Crystal record: Li2CdPbO4 (Imma)

Li2CdPbO4 was modelled from Na2CdPbO4 (P2/m) by replacing Na by Li, then rearranging the Li and Pb atoms into a pattern of space group Imma.

How was it computed?
We optimised the atoms and lattice with plane-wave r2SCAN in VASP, keeping the symmetry. For comparison we relaxed it with the machine-learned potential SevenNet-l3i5.

Computing times, on virtual CPUs of a shared Intel Xeon server
Method | k-points | One run
r2SCAN (VASP) | 6×6×6 | 3.5 min on 8 CPUs
MS0 (VASP) | 6×6×6 | 2.9 min on 8 CPUs
SevenNet-l3i5 | n/a | 1.5 s on 1 CPU
One run is the wall time to compute the 16-atom cell from scratch, at fixed geometry with those k-points, plus any analysis of its bands, orbitals and charges, which differs between methods.

The density of states is a broadened average over interpolated bands, and can be 20% or more from the value at the Fermi level itself.

Where are the atoms?
Orthorhombic, Imma (No. 74), with a = 6.319 Å, b = 9.196 Å, c = 6.251 Å
O 8g (1/4, 0.008, 1/4), 4e (0, 1/4, 0.508), 4e (0, 1/4, 0.026)
Li 4c (1/4, 1/4, 1/4), 4b (0, 0, 1/2)
Pb 4a (0, 0, 0)
Cd 4d (1/4, 1/4, 3/4)

What does the calculation predict?
Formation energy (eV/atom): r2SCAN gives −1.395, SevenNet-l3i5 gives −1.217
Volume per atom (Å³): r2SCAN gives 11.35, SevenNet-l3i5 gives 11.93
Bulk modulus (GPa): SevenNet-l3i5 gives 94
Density of states within 0.4 eV of E_F (states/eV per atom): r2SCAN gives 0.34

It has no band gap in r2SCAN, and the states at the Fermi level are mainly O p. The hybrid HSE06 in the program VASP has no result, as it failed a test of convergence.

What is known of its stability?
At 0 K, SevenNet-l3i5 finds it unstable, with imaginary vibration at the zone centre (down to 143i cm⁻¹). In r2SCAN another ordering, of space group P2/m, lies 103 meV/atom lower.